Relaxed structures: Sr2GeO4

A uniaxial stress strained Sr2GeO4 along [100]. Positive strain is tensile. Indices refer to the conventional cell of the ordered crystal (Fddd). The atoms and the rest of the lattice relaxed, so that the only stress is the imposed one.

Sr2GeO4 (Fddd), relaxed in r2SCAN (VASP):
{"group": "Fddd", "origin": 2, "cell": {"a": 6.587, "b": 10.482, "c": 13.074}, "sites": [["Ge", "8b", 0.125, 0.125, 0.625], ["O", "32h", 0.0328, 0.2687, 0.9441], ["Sr", "16f", 0.125, 0.3109, 0.125]]}

Sr2GeO4 (Fddd), relaxed in PBEsol (VASP):
{"group": "Fddd", "origin": 2, "cell": {"a": 6.563, "b": 10.448, "c": 12.992}, "sites": [["Ge", "8b", 0.125, 0.125, 0.625], ["O", "32h", 0.0337, 0.2677, 0.9443], ["Sr", "16f", 0.125, 0.3114, 0.125]]}

Sr2GeO4 (Fddd), -0.8% uniaxial strain along [100], relaxed in r2SCAN (VASP):
{"group": "Fddd", "origin": 2, "cell": {"a": 6.534, "b": 10.507, "c": 13.1}, "sites": [["Ge", "8b", 0.125, 0.125, 0.625], ["O", "32h", 0.0331, 0.269, 0.9443], ["Sr", "16f", 0.125, 0.311, 0.125]]}

Sr2GeO4 (Fddd), -0.8% uniaxial strain along [100], relaxed in PBEsol (VASP):
{"group": "Fddd", "origin": 2, "cell": {"a": 6.51, "b": 10.472, "c": 13.019}, "sites": [["Ge", "8b", 0.125, 0.125, 0.625], ["O", "32h", 0.0341, 0.2679, 0.9445], ["Sr", "16f", 0.125, 0.3115, 0.125]]}

Sr2GeO4 (Fddd), +0.8% uniaxial strain along [100], relaxed in r2SCAN (VASP):
{"group": "Fddd", "origin": 2, "cell": {"a": 6.64, "b": 10.459, "c": 13.047}, "sites": [["Ge", "8b", 0.125, 0.125, 0.625], ["O", "32h", 0.0324, 0.2685, 0.9439], ["Sr", "16f", 0.125, 0.3108, 0.125]]}

Sr2GeO4 (Fddd), +0.8% uniaxial strain along [100], relaxed in PBEsol (VASP):
{"group": "Fddd", "origin": 2, "cell": {"a": 6.615, "b": 10.425, "c": 12.964}, "sites": [["Ge", "8b", 0.125, 0.125, 0.625], ["O", "32h", 0.0334, 0.2674, 0.9441], ["Sr", "16f", 0.125, 0.3114, 0.125]]}

Sr2GeO4 (Fddd), +1.6% uniaxial strain along [100], relaxed in r2SCAN (VASP):
{"group": "Fddd", "origin": 2, "cell": {"a": 6.693, "b": 10.437, "c": 13.02}, "sites": [["Ge", "8b", 0.125, 0.125, 0.625], ["O", "32h", 0.032, 0.2683, 0.9437], ["Sr", "16f", 0.125, 0.3108, 0.125]]}

Sr2GeO4 (Fddd), +1.6% uniaxial strain along [100], relaxed in PBEsol (VASP):
{"group": "Fddd", "origin": 2, "cell": {"a": 6.668, "b": 10.404, "c": 12.936}, "sites": [["Ge", "8b", 0.125, 0.125, 0.625], ["O", "32h", 0.033, 0.2672, 0.9439], ["Sr", "16f", 0.125, 0.3113, 0.125]]}

Sr2GeO4 (Fddd), +1.6% uniaxial strain along [100], other dimensions held, relaxed in r2SCAN (VASP):
{"group": "Fddd", "origin": 2, "cell": {"a": 6.693, "b": 10.483, "c": 13.074}, "sites": [["Ge", "8b", 0.125, 0.125, 0.625], ["O", "32h", 0.0319, 0.2687, 0.9437], ["Sr", "16f", 0.125, 0.3112, 0.125]]}

Sr2GeO4 (Fddd), +1.6% uniaxial strain along [100], other dimensions held, relaxed in PBEsol (VASP):
{"group": "Fddd", "origin": 2, "cell": {"a": 6.668, "b": 10.448, "c": 12.991}, "sites": [["Ge", "8b", 0.125, 0.125, 0.625], ["O", "32h", 0.0329, 0.2676, 0.9439], ["Sr", "16f", 0.125, 0.3118, 0.125]]}
